Relaxed structures: SnAs

The outermost plane of As on both faces of a (10-10) film of SnAs was replaced by P, Sb or Au. The film has 12 atoms in its cell. They relaxed, at the in-plane lattice that an earlier step gave it.

A (10-10) film of SnAs, about 10 Å thick, relaxed in PBEsol:
12
Lattice="3.9582 0 0 0 6.9945 0 0 0 22.1418" pbc="T T F"
As 0 1.749 6.506
Sn 1.979 0.15 7.748
Sn 1.979 3.347 7.748
As 0 5.246 8.669
As 1.979 1.749 10.014
Sn 0 0 11.071
Sn 0 3.497 11.071
As 1.979 5.246 12.128
As 0 1.749 13.473
Sn 1.979 3.648 14.394
Sn 1.979 6.844 14.394
As 0 5.246 15.636

A (10-10) film of SnAs, about 10 Å thick, with P for the outermost As, relaxed in PBEsol:
12
Lattice="3.9582 0 0 0 6.9945 0 0 0 22.1306" pbc="T T F"
P 0 1.749 6.682
Sn 1.979 0.165 7.745
Sn 1.979 3.332 7.745
As 0 5.246 8.659
As 1.979 1.749 10.031
Sn 0 0 11.065
Sn 0 3.497 11.065
As 1.979 5.246 12.099
As 0 1.749 13.472
Sn 1.979 3.662 14.385
Sn 1.979 6.83 14.385
P 0 5.246 15.449

A (10-10) film of SnAs, about 10 Å thick, with Sb for the outermost As, relaxed in PBEsol:
12
Lattice="3.9582 0 0 0 6.9945 0 0 0 22.1306" pbc="T T F"
Sb 0 1.749 6.205
Sn 1.979 0.107 7.738
Sn 1.979 3.39 7.738
As 0 5.246 8.678
As 1.979 1.749 9.963
Sn 0 0 11.065
Sn 0 3.497 11.065
As 1.979 5.246 12.168
As 0 1.749 13.453
Sn 1.979 3.604 14.392
Sn 1.979 6.887 14.392
Sb 0 5.246 15.926

A (10-10) film of SnAs, about 10 Å thick, with Au for the outermost As, relaxed in PBEsol:
12
Lattice="3.9582 0 0 0 6.9945 0 0 0 22.1306" pbc="T T F"
Au 0 1.749 6.762
Sn 1.979 0.034 7.681
Sn 1.979 3.463 7.681
As 0 5.246 8.764
As 1.979 1.749 9.874
Sn 0 0 11.065
Sn 0 3.497 11.065
As 1.979 5.246 12.257
As 0 1.749 13.367
Sn 1.979 3.531 14.449
Sn 1.979 6.961 14.449
Au 0 5.246 15.369
